Relaxed structures: Hg5S2Se2Te

The Se and Te atoms of Hg5S2Se2Te were arranged in different patterns on the sites that they share. All patterns used one cell of 20 atoms with 6 of these sites, and the atoms and the lattice relaxed.

Hg5S2Se2Te (Imm2), Imm2 order with 29% unlike pairs, relaxed in PBEsol (VASP):
{"group": "Imm2", "cell": {"a": 4.338, "b": 4.338, "c": 30.403}, "sites": [["Hg", "2a", 0, 0, 0.1966], ["Hg", "2a", 0, 0, 0.403], ["Hg", "2a", 0, 0, 0.5949], ["Hg", "2a", 0, 0, 0.8116], ["Hg", "2a", 0, 0, 0.9938], ["S", "2b", 0, 0.5, 0.3576], ["S", "2b", 0, 0.5, 0.9484], ["Se", "2b", 0, 0.5, 0.1457], ["Se", "2b", 0, 0.5, 0.5444], ["Te", "2b", 0, 0.5, 0.7541]]}

Hg5S2Se2Te (Imm2), Imm2 order with 29% unlike pairs, relaxed in PBE (CP2K):
{"group": "Imm2", "cell": {"a": 4.435, "b": 4.436, "c": 31.151}, "sites": [["Hg", "2a", 0, 0, 0.1964], ["Hg", "2a", 0, 0, 0.4032], ["Hg", "2a", 0, 0, 0.5947], ["Hg", "2a", 0, 0, 0.8119], ["Hg", "2a", 0, 0, 0.9938], ["S", "2b", 0, 0.5, 0.3577], ["S", "2b", 0, 0.5, 0.9484], ["Se", "2b", 0, 0.5, 0.1456], ["Se", "2b", 0, 0.5, 0.5443], ["Te", "2b", 0, 0.5, 0.7541]]}

Hg5S2Se2Te (I-4m2), Imm2 order with 57% unlike pairs, relaxed in PBEsol (VASP):
{"group": "I-4m2", "cell": {"a": 4.341, "c": 30.354}, "sites": [["Hg", "2a", 0, 0, 0], ["Hg", "4e", 0, 0, 0.1924], ["Hg", "4e", 0, 0, 0.4092], ["S", "4f", 0, 0.5, 0.0454], ["Se", "4f", 0, 0.5, 0.6416], ["Te", "2c", 0, 0.5, 0.25]]}

Hg5S2Se2Te (I-4m2), Imm2 order with 57% unlike pairs, relaxed in PBE (CP2K):
{"group": "I-4m2", "cell": {"a": 4.437, "c": 31.112}, "sites": [["Hg", "2a", 0, 0, 0], ["Hg", "4e", 0, 0, 0.1921], ["Hg", "4e", 0, 0, 0.4093], ["S", "4f", 0, 0.5, 0.0453], ["Se", "4f", 0, 0.5, 0.6414], ["Te", "2c", 0, 0.5, 0.25]]}

Hg5S2Se2Te (C222), relaxed in PBE (CP2K):
{"group": "C222", "cell": {"a": 6.265, "b": 31.206, "c": 6.269}, "sites": [["Hg", "4k", 0.25, 0.25, 0.7591], ["Hg", "8l", 0.243, 0.0509, 0.7435], ["Hg", "8l", 0.2436, 0.159, 0.264], ["S", "4g", 0, 0.2036, 0], ["S", "4h", 0, 0.2943, 0.5], ["Se", "2a", 0, 0, 0], ["Se", "2c", 0, 0.5, 0.5], ["Se", "4h", 0, 0.1045, 0.5], ["Te", "4g", 0, 0.3946, 0]]}
